Zr2NbSnS8 (P2/m)

This crystal was built from Hf2NbSnS8 (P2/m; itself made from SnS2 by substitution) by replacing Hf by Zr.

The geometry is from r2SCAN+D3(BJ) (our DFT code, 500 eV cutoff) under symmetry constraints. Values from the hybrid HSE06+D3(BJ) (our DFT code) and rVV10 (our DFT code) follow a separate relaxation.

Computing times, on virtual CPUs of a shared AMD EPYC server
Method | k-points | One run
r2SCAN+D3(BJ) (our DFT code) | 6×9×3 | 87 s on 1 CPU
rVV10 (our DFT code) | 6×9×3 | 57 s on 1 CPU
TPSS (VASP) | 6×9×3 | not given
HSE06+D3(BJ) (our DFT code) | 6×9×3 | 61 s on 6 CPUs
PBEsol+DMFT (w2dynamics) | 10×6×4 | not given
One run is the wall time to compute the 12-atom cell from scratch, at fixed geometry with those k-points, plus any analysis of its bands, orbitals and charges, which differs between methods. DMFT's k-points and times are for primitive cells, which can have fewer atoms, and one run covers its bands and all the iterations of its loop.

The formation energy's elemental references include the S8 molecule. HSE06+D3(BJ) (our DFT code): In tests on layered crystals, this functional made a layer's own lattice about 1% too small, and put the layers about 3% too close. HSE06+D3(BJ) tends to make a metal's bands too wide and its moments too large, so a GGA is often nearer to measurement. The density of states is a broadened average over interpolated bands, and can be 20% or more from the value at the Fermi level itself.

The crystal is monoclinic (P2/m). Its primitive cell in extended XYZ format, in Å:
12
Lattice="0.0112 0 5.845 0 -3.579 0 12.6059 0 0.0033" pbc="T T T"
S 10.602 0 4.415
S 11.683 -1.789 1.478
S 7.429 -1.789 4.423
S 8.459 0 1.525
S 4.158 0 4.324
S 5.188 -1.789 1.425
S 0.934 -1.789 4.37
S 2.015 0 1.433
Nb 0 0 0
Sn 6.303 0 0.002
Zr 9.536 -1.789 0.101
Zr 3.081 -1.789 5.747

Property | r2SCAN+D3(BJ) | HSE06+D3(BJ) | rVV10
Formation energy (eV/atom) | −1.350 | −1.330 | −1.218
Volume per atom (Å³) | 21.98 | 20.57 | 22.55
Bulk modulus (GPa) | 39 | n/a | 38
Density of states within 0.4 eV of E_F (states/eV per atom) | 0.27 | 0.18 | 0.28
Shear modulus (GPa) | 26 | n/a | 23

It has no band gap in r2SCAN+D3(BJ), and the states at the Fermi level are mainly Nb d, S p and Zr d. It has none in HSE06+D3(BJ) either. BEEF-vdW in the program VASP disagrees on the volume per atom, giving 24.13 Å³. Dynamical mean-field theory (PBEsol+DMFT in w2dynamics; U = 3 eV and J = 0.48 eV on Nb d; a static U of 3 eV on S p) describes the paramagnet at 600 K. Such results depend on U and J, and some true Mott insulators stay metals. The paramagnet is a Fermi liquid. It has a mass enhancement of 1.1 and no large unscreened d moment.

At 0 K, rVV10 finds no imaginary vibration at the zone centre.